Crystal record: Fe4Si3Ge (Cm)

Fe4Si3Ge was derived from FeGe (C2/m) by replacing 75% of the Ge by Si in an ordered pattern.

We optimised the atoms and lattice with plane-wave PBEsol in Quantum ESPRESSO, keeping the symmetry. We then ran r2SCAN (VASP) on the result. For comparison we relaxed it with the machine-learned potential PET-OMat-S.

Computing times, on virtual CPUs of a shared Intel Xeon server
Method | k-points | One run
PBEsol (Quantum ESPRESSO) | 11×11×8 | 9.1 min on 16 CPUs
r2SCAN (VASP) | 11×11×8 | not given
PET-OMat-S | n/a | under 1 s on 1 CPU
PBEsol+DMFT (w2dynamics) | 10×8×10 | not given
One run is the wall time to compute the 8-atom cell from scratch, at fixed geometry with those k-points, plus any analysis of its bands, orbitals and charges, which differs between methods. DMFT's k-points and times are for primitive cells, which can have fewer atoms, and one run covers its bands and all the iterations of its loop.

The density of states is a broadened average over interpolated bands, and can be 20% or more from the value at the Fermi level itself. The spins were started parallel, and another order may lie lower.

The crystal is monoclinic (Cm). Its primitive cell in extended XYZ format, in Å:
8
Lattice="5.642 -1.8662 0.0183 5.642 1.8662 0.0183 -1.1436 0 4.6234" pbc="T T T"
Fe 0.026 0 0.004
Fe -0.562 0 2.334
Fe 1.908 0 1.605
Fe 8.21 0 3.036
Si 1.154 0 3.865
Si 4.052 0 3.263
Si 6.08 0 1.432
Ge 8.982 0 0.754

Property | PBEsol | PET-OMat-S | r2SCAN
Formation energy (eV/atom) | −0.355 | −0.257 | n/a
Spin moment per atom (μB) | 0.57 | n/a | 0.71
Volume per atom (Å³) | 12.18 | 12.57 | n/a
Bulk modulus (GPa) | n/a | 153 | n/a
Density of states within 0.4 eV of E_F (states/eV per atom) | 0.74 | n/a | 0.52

It has no band gap in PBEsol, and the states at the Fermi level are mainly Fe d. Dynamical mean-field theory (PBEsol+DMFT in w2dynamics; U = 6.6 eV and J = 0.82 eV on Fe d) describes the paramagnet at 600 K. Such results depend on U and J. The paramagnet is a metal whose quasiparticles are damped, so its mass enhancement is rough. It has a mass enhancement of 1.9 and unscreened d moments of up to 0.8 μB.

At 0 K, PET-OMat-S finds no imaginary vibration in a supercell of 64 atoms. Its PBEsol energy of mixing from FeGe and FeSi in the C2/m structure is +12 meV/atom.